Relaxed structures: Sc3In2Al3N8

The amount of Lu in Sc3In2Al3N8 was varied, by putting it in place of one Sc atom (site 2 of 3) in cells of 64 and 32 atoms. In each cell the atoms and the lattice relaxed.

Sc3In2Al3N8 (P3m1), relaxed in r2SCAN+SOC:
{"group": "P3m1", "cell": {"a": 3.365, "c": 21.474}, "sites": [["Al", "1a", 0, 0, 0.2465], ["Al", "1c", "2/3", "1/3", 0.136], ["Al", "1c", "2/3", "1/3", 0.6163], ["In", "1a", 0, 0, 0.0117], ["In", "1a", 0, 0, 0.7422], ["N", "1a", 0, 0, 0.1591], ["N", "1a", 0, 0, 0.4017], ["N", "1a", 0, 0, 0.6393], ["N", "1a", 0, 0, 0.9102], ["N", "1c", "2/3", "1/3", 0.0485], ["N", "1c", "2/3", "1/3", 0.2707], ["N", "1c", "2/3", "1/3", 0.5295], ["N", "1c", "2/3", "1/3", 0.7803], ["Sc", "1a", 0, 0, 0.4998], ["Sc", "1c", "2/3", "1/3", 0.3697], ["Sc", "1c", "2/3", "1/3", 0.8787]]}

Sc3In2Al3N8 (P3m1), relaxed in r2SCANh+SOC:
{"group": "P3m1", "cell": {"a": 3.36, "c": 21.411}, "sites": [["Al", "1a", 0, 0, 0.2463], ["Al", "1c", "2/3", "1/3", 0.1358], ["Al", "1c", "2/3", "1/3", 0.6165], ["In", "1a", 0, 0, 0.0117], ["In", "1a", 0, 0, 0.7424], ["N", "1a", 0, 0, 0.1589], ["N", "1a", 0, 0, 0.4017], ["N", "1a", 0, 0, 0.6396], ["N", "1a", 0, 0, 0.9102], ["N", "1c", "2/3", "1/3", 0.0482], ["N", "1c", "2/3", "1/3", 0.2705], ["N", "1c", "2/3", "1/3", 0.5296], ["N", "1c", "2/3", "1/3", 0.7801], ["Sc", "1a", 0, 0, 0.5], ["Sc", "1c", "2/3", "1/3", 0.3697], ["Sc", "1c", "2/3", "1/3", 0.8788]]}

Lu substituting for Sc (site 2 of 3) in Sc3In2Al3N8 (P3m1), 8.33% Lu, relaxed in HSE06:
{"group": "P3m1", "cell": {"a": 6.736, "c": 21.453}, "sites": [["Al", "1a", 0, 0, 0.2458], ["Al", "1b", "1/3", "2/3", 0.1349], ["Al", "1b", "1/3", "2/3", 0.6175], ["Al", "3d", 0.0004, 0.5002, 0.2453], ["Al", "3d", 0.3331, 0.1666, 0.1353], ["Al", "3d", 0.3362, 0.1681, 0.618], ["In", "1a", 0, 0, 0.0117], ["In", "1a", 0, 0, 0.7429], ["In", "3d", 0.0005, 0.5002, 0.7438], ["In", "3d", 0.5002, 0.0003, 0.0116], ["Lu", "1a", 0, 0, 0.4993], ["N", "1a", 0, 0, 0.1584], ["N", "1a", 0, 0, 0.3966], ["N", "1a", 0, 0, 0.6399], ["N", "1a", 0, 0, 0.9103], ["N", "1b", "1/3", "2/3", 0.0474], ["N", "1b", "1/3", "2/3", 0.2703], ["N", "1b", "1/3", "2/3", 0.5303], ["N", "1b", "1/3", "2/3", 0.7813], ["N", "3d", 0.0005, 0.5003, 0.158], ["N", "3d", 0.0006, 0.5003, 0.6414], ["N", "3d", 0.3326, 0.1663, 0.7807], ["N", "3d", 0.3332, 0.1666, 0.0477], ["N", "3d", 0.3345, 0.1672, 0.2693], ["N", "3d", 0.3434, 0.1717, 0.5314], ["N", "3d", 0.5002, 0.0004, 0.9103], ["N", "3d", 0.5002, 0.0004, 0.4014], ["Sc", "1b", "1/3", "2/3", 0.3696], ["Sc", "1b", "1/3", "2/3", 0.8795], ["Sc", "3d", 0.3332, 0.1666, 0.8791], ["Sc", "3d", 0.3354, 0.1677, 0.3679], ["Sc", "3d", 0.5004, 0.0007, 0.5002]]}

Lu substituting for Sc (site 2 of 3) in Sc3In2Al3N8 (P3m1), 8.33% Lu, relaxed in PBEsol:
{"group": "P3m1", "cell": {"a": 6.729, "c": 21.425}, "sites": [["Al", "1a", 0, 0, 0.2469], ["Al", "1b", "1/3", "2/3", 0.1357], ["Al", "1b", "1/3", "2/3", 0.617], ["Al", "3d", 0.0004, 0.5002, 0.2465], ["Al", "3d", 0.3331, 0.1666, 0.1361], ["Al", "3d", 0.3359, 0.1679, 0.6176], ["In", "1a", 0, 0, 0.0112], ["In", "1a", 0, 0, 0.7424], ["In", "3d", 0.0005, 0.5002, 0.7433], ["In", "3d", 0.5002, 0.0003, 0.0112], ["Lu", "1a", 0, 0, 0.4988], ["N", "1a", 0, 0, 0.159], ["N", "1a", 0, 0, 0.3971], ["N", "1a", 0, 0, 0.6391], ["N", "1a", 0, 0, 0.9098], ["N", "1b", "1/3", "2/3", 0.0478], ["N", "1b", "1/3", "2/3", 0.271], ["N", "1b", "1/3", "2/3", 0.5294], ["N", "1b", "1/3", "2/3", 0.7814], ["N", "3d", 0.0005, 0.5003, 0.1587], ["N", "3d", 0.0006, 0.5003, 0.6405], ["N", "3d", 0.3326, 0.1663, 0.7808], ["N", "3d", 0.3332, 0.1666, 0.0481], ["N", "3d", 0.3343, 0.1672, 0.2701], ["N", "3d", 0.3424, 0.1712, 0.5304], ["N", "3d", 0.5002, 0.0004, 0.4013], ["N", "3d", 0.5002, 0.0004, 0.9098], ["Sc", "1b", "1/3", "2/3", 0.37], ["Sc", "1b", "1/3", "2/3", 0.8793], ["Sc", "3d", 0.3332, 0.1666, 0.879], ["Sc", "3d", 0.3353, 0.1676, 0.3684], ["Sc", "3d", 0.5002, 0.0004, 0.4996]]}

Lu substituting for Sc (site 2 of 3) in Sc3In2Al3N8 (P3m1), 8.33% Lu, relaxed in r2SCAN:
{"group": "P3m1", "cell": {"a": 6.737, "c": 21.54}, "sites": [["Al", "1a", 0, 0, 0.2458], ["Al", "1b", "1/3", "2/3", 0.1351], ["Al", "1b", "1/3", "2/3", 0.6172], ["Al", "3d", 0.0004, 0.5002, 0.2454], ["Al", "3d", 0.3331, 0.1666, 0.1355], ["Al", "3d", 0.3359, 0.1679, 0.6177], ["In", "1a", 0, 0, 0.0116], ["In", "1a", 0, 0, 0.7425], ["In", "3d", 0.0004, 0.5002, 0.7434], ["In", "3d", 0.5001, 0.0003, 0.0115], ["Lu", "1a", 0, 0, 0.499], ["N", "1a", 0, 0, 0.1586], ["N", "1a", 0, 0, 0.3972], ["N", "1a", 0, 0, 0.6395], ["N", "1a", 0, 0, 0.9104], ["N", "1b", "1/3", "2/3", 0.048], ["N", "1b", "1/3", "2/3", 0.2703], ["N", "1b", "1/3", "2/3", 0.5303], ["N", "1b", "1/3", "2/3", 0.7815], ["N", "3d", 0.0005, 0.5002, 0.6409], ["N", "3d", 0.0005, 0.5002, 0.1584], ["N", "3d", 0.3327, 0.1663, 0.7809], ["N", "3d", 0.3333, 0.1666, 0.0483], ["N", "3d", 0.3343, 0.1672, 0.2694], ["N", "3d", 0.3421, 0.1711, 0.5313], ["N", "3d", 0.5002, 0.0003, 0.9104], ["N", "3d", 0.5002, 0.0004, 0.4015], ["Sc", "1b", "1/3", "2/3", 0.3694], ["Sc", "1b", "1/3", "2/3", 0.8794], ["Sc", "3d", 0.3332, 0.1666, 0.879], ["Sc", "3d", 0.3352, 0.1676, 0.3679], ["Sc", "3d", 0.5003, 0.0005, 0.4999]]}

Lu substituting for Sc (site 2 of 3) in Sc3In2Al3N8 (P3m1), 8.33% Lu, relaxed in r2SCAN+SOC:
{"group": "P3m1", "cell": {"a": 6.737, "c": 21.539}, "sites": [["Al", "1a", 0, 0, 0.2458], ["Al", "1b", "1/3", "2/3", 0.1351], ["Al", "1b", "1/3", "2/3", 0.6172], ["Al", "3d", 0.0003, 0.5002, 0.2454], ["Al", "3d", 0.3331, 0.1666, 0.1355], ["Al", "3d", 0.3358, 0.1679, 0.6177], ["In", "1a", 0, 0, 0.0115], ["In", "1a", 0, 0, 0.7425], ["In", "3d", 0.0004, 0.5002, 0.7434], ["In", "3d", 0.5001, 0.0003, 0.0115], ["Lu", "1a", 0, 0, 0.499], ["N", "1a", 0, 0, 0.1586], ["N", "1a", 0, 0, 0.3974], ["N", "1a", 0, 0, 0.6395], ["N", "1a", 0, 0, 0.9104], ["N", "1b", "1/3", "2/3", 0.048], ["N", "1b", "1/3", "2/3", 0.2703], ["N", "1b", "1/3", "2/3", 0.5304], ["N", "1b", "1/3", "2/3", 0.7814], ["N", "3d", 0.0005, 0.5002, 0.6409], ["N", "3d", 0.0005, 0.5002, 0.1584], ["N", "3d", 0.3327, 0.1663, 0.7809], ["N", "3d", 0.3333, 0.1666, 0.0483], ["N", "3d", 0.3343, 0.1671, 0.2694], ["N", "3d", 0.3419, 0.171, 0.5313], ["N", "3d", 0.5002, 0.0003, 0.9104], ["N", "3d", 0.5002, 0.0004, 0.4015], ["Sc", "1b", "1/3", "2/3", 0.3694], ["Sc", "1b", "1/3", "2/3", 0.8793], ["Sc", "3d", 0.3332, 0.1666, 0.879], ["Sc", "3d", 0.3352, 0.1676, 0.3679], ["Sc", "3d", 0.5002, 0.0005, 0.4999]]}

Lu substituting for Sc (site 2 of 3) in Sc3In2Al3N8 (P3m1), 8.33% Lu, relaxed in r2SCANh+SOC:
{"group": "P3m1", "cell": {"a": 6.727, "c": 21.478}, "sites": [["Al", "1a", 0, 0, 0.2456], ["Al", "1b", "1/3", "2/3", 0.1349], ["Al", "1b", "1/3", "2/3", 0.6175], ["Al", "3d", 0.0004, 0.5002, 0.2452], ["Al", "3d", 0.3331, 0.1666, 0.1353], ["Al", "3d", 0.3359, 0.168, 0.6179], ["In", "1a", 0, 0, 0.0116], ["In", "1a", 0, 0, 0.7427], ["In", "3d", 0.0004, 0.5002, 0.7436], ["In", "3d", 0.5001, 0.0003, 0.0116], ["Lu", "1a", 0, 0, 0.4992], ["N", "1a", 0, 0, 0.1584], ["N", "1a", 0, 0, 0.3971], ["N", "1a", 0, 0, 0.6399], ["N", "1a", 0, 0, 0.9105], ["N", "1b", "1/3", "2/3", 0.0477], ["N", "1b", "1/3", "2/3", 0.2701], ["N", "1b", "1/3", "2/3", 0.5305], ["N", "1b", "1/3", "2/3", 0.7813], ["N", "3d", 0.0005, 0.5002, 0.6413], ["N", "3d", 0.0005, 0.5002, 0.1581], ["N", "3d", 0.3327, 0.1663, 0.7808], ["N", "3d", 0.3333, 0.1666, 0.048], ["N", "3d", 0.3343, 0.1672, 0.2693], ["N", "3d", 0.3423, 0.1712, 0.5315], ["N", "3d", 0.5002, 0.0004, 0.9104], ["N", "3d", 0.5002, 0.0004, 0.4015], ["Sc", "1b", "1/3", "2/3", 0.3694], ["Sc", "1b", "1/3", "2/3", 0.8794], ["Sc", "3d", 0.3332, 0.1666, 0.8791], ["Sc", "3d", 0.3352, 0.1676, 0.3679], ["Sc", "3d", 0.5003, 0.0006, 0.5001]]}

Lu substituting for Sc (site 2 of 3) in Sc3In2Al3N8 (P3m1), 16.7% Lu, relaxed in HSE06:
32
Lattice="3.3728 0 0 -1.6864 -2.9209 0 0 0 -43.029" pbc="T T T"
N 1.686 -0.974 -41.016
Sc 0 -1.947 -40.352
N 0 -1.947 -38.243
In 1.686 -0.974 -37.446
N 1.686 -0.974 -35.247
Al 0 -1.947 -34.752
N 0 -1.947 -32.89
Sc 1.686 -0.974 -32.269
N 1.686 -0.974 -30.168
Sc 0 -1.947 -29.494
N 0 -1.947 -27.377
Al 1.686 -0.974 -26.86
N 1.686 -0.974 -24.988
Al 0 -1.947 -24.497
N 0 -1.947 -22.62
In 1.686 -0.974 -21.85
N 1.686 -0.974 -19.676
Sc 0 -1.947 -19.012
N 0 -1.947 -16.903
In 1.686 -0.974 -16.106
N 1.686 -0.974 -13.907
Al 0 -1.947 -13.411
N 0 -1.947 -11.548
Lu 1.686 -0.974 -10.751
N 1.686 -0.974 -8.507
Sc 0 -1.947 -7.808
N 0 -1.947 -5.69
Al 1.686 -0.974 -5.172
N 1.686 -0.974 -3.301
Al 0 -1.947 -2.808
N 0 -1.947 -0.932
In 1.686 -0.974 -0.161

Lu substituting for Sc (site 2 of 3) in Sc3In2Al3N8 (P3m1), 16.7% Lu, relaxed in PBEsol:
32
Lattice="3.3684 0 0 -1.6842 -2.9171 0 0 0 -42.9652" pbc="T T T"
N 1.684 -0.972 -40.949
Sc 0 -1.945 -40.293
N 0 -1.945 -38.193
In 1.684 -0.972 -37.383
N 1.684 -0.972 -35.179
Al 0 -1.945 -34.693
N 0 -1.945 -32.824
Sc 1.684 -0.972 -32.211
N 1.684 -0.972 -30.122
Sc 0 -1.945 -29.459
N 0 -1.945 -27.351
Al 1.684 -0.972 -26.843
N 1.684 -0.972 -24.962
Al 0 -1.945 -24.474
N 0 -1.945 -22.59
In 1.684 -0.972 -21.804
N 1.684 -0.972 -19.631
Sc 0 -1.945 -18.975
N 0 -1.945 -16.874
In 1.684 -0.972 -16.065
N 1.684 -0.972 -13.86
Al 0 -1.945 -13.373
N 0 -1.945 -11.503
Lu 1.684 -0.972 -10.718
N 1.684 -0.972 -8.503
Sc 0 -1.945 -7.814
N 0 -1.945 -5.705
Al 1.684 -0.972 -5.196
N 1.684 -0.972 -3.316
Al 0 -1.945 -2.827
N 0 -1.945 -0.943
In 1.684 -0.972 -0.157

Lu substituting for Sc (site 2 of 3) in Sc3In2Al3N8 (P3m1), 16.7% Lu, relaxed in r2SCAN:
32
Lattice="3.3729 0 0 -1.6865 -2.921 0 0 0 -43.1915" pbc="T T T"
N 1.686 -0.974 -41.181
Sc 0 -1.947 -40.51
N 0 -1.947 -38.398
In 1.686 -0.974 -37.585
N 1.686 -0.974 -35.375
Al 0 -1.947 -34.881
N 0 -1.947 -33.019
Sc 1.686 -0.974 -32.386
N 1.686 -0.974 -30.282
Sc 0 -1.947 -29.6
N 0 -1.947 -27.476
Al 1.686 -0.974 -26.958
N 1.686 -0.974 -25.083
Al 0 -1.947 -24.587
N 0 -1.947 -22.71
In 1.686 -0.974 -21.922
N 1.686 -0.974 -19.743
Sc 0 -1.947 -19.072
N 0 -1.947 -16.961
In 1.686 -0.974 -16.147
N 1.686 -0.974 -13.938
Al 0 -1.947 -13.442
N 0 -1.947 -11.579
Lu 1.686 -0.974 -10.783
N 1.686 -0.974 -8.555
Sc 0 -1.947 -7.848
N 0 -1.947 -5.724
Al 1.686 -0.974 -5.205
N 1.686 -0.974 -3.33
Al 0 -1.947 -2.833
N 0 -1.947 -0.957
In 1.686 -0.974 -0.168

Lu substituting for Sc (site 2 of 3) in Sc3In2Al3N8 (P3m1), 16.7% Lu, relaxed in r2SCAN+SOC:
32
Lattice="3.3722 0 0 -1.6861 -2.9204 0 0 0 -43.1902" pbc="T T T"
N 1.686 -0.973 -41.182
Sc 0 -1.947 -40.509
N 0 -1.947 -38.398
In 1.686 -0.973 -37.584
N 1.686 -0.973 -35.375
Al 0 -1.947 -34.881
N 0 -1.947 -33.018
Sc 1.686 -0.973 -32.385
N 1.686 -0.973 -30.28
Sc 0 -1.947 -29.598
N 0 -1.947 -27.474
Al 1.686 -0.973 -26.956
N 1.686 -0.973 -25.081
Al 0 -1.947 -24.585
N 0 -1.947 -22.708
In 1.686 -0.973 -21.92
N 1.686 -0.973 -19.741
Sc 0 -1.947 -19.07
N 0 -1.947 -16.958
In 1.686 -0.973 -16.144
N 1.686 -0.973 -13.935
Al 0 -1.947 -13.44
N 0 -1.947 -11.576
Lu 1.686 -0.973 -10.782
N 1.686 -0.973 -8.558
Sc 0 -1.947 -7.851
N 0 -1.947 -5.727
Al 1.686 -0.973 -5.207
N 1.686 -0.973 -3.332
Al 0 -1.947 -2.835
N 0 -1.947 -0.958
In 1.686 -0.973 -0.169

Lu substituting for Sc (site 2 of 3) in Sc3In2Al3N8 (P3m1), 16.7% Lu, relaxed in r2SCANh+SOC:
32
Lattice="3.3677 0 0 -1.6838 -2.9165 0 0 0 -43.072" pbc="T T T"
N 1.684 -0.972 -41.068
Sc 0 -1.944 -40.397
N 0 -1.944 -38.288
In 1.684 -0.972 -37.484
N 1.684 -0.972 -35.284
Al 0 -1.944 -34.789
N 0 -1.944 -32.931
Sc 1.684 -0.972 -32.301
N 1.684 -0.972 -30.199
Sc 0 -1.944 -29.518
N 0 -1.944 -27.398
Al 1.684 -0.972 -26.88
N 1.684 -0.972 -25.009
Al 0 -1.944 -24.515
N 0 -1.944 -22.641
In 1.684 -0.972 -21.863
N 1.684 -0.972 -19.691
Sc 0 -1.944 -19.021
N 0 -1.944 -16.912
In 1.684 -0.972 -16.108
N 1.684 -0.972 -13.908
Al 0 -1.944 -13.412
N 0 -1.944 -11.552
Lu 1.684 -0.972 -10.758
N 1.684 -0.972 -8.53
Sc 0 -1.944 -7.825
N 0 -1.944 -5.704
Al 1.684 -0.972 -5.184
N 1.684 -0.972 -3.314
Al 0 -1.944 -2.819
N 0 -1.944 -0.946
In 1.684 -0.972 -0.167
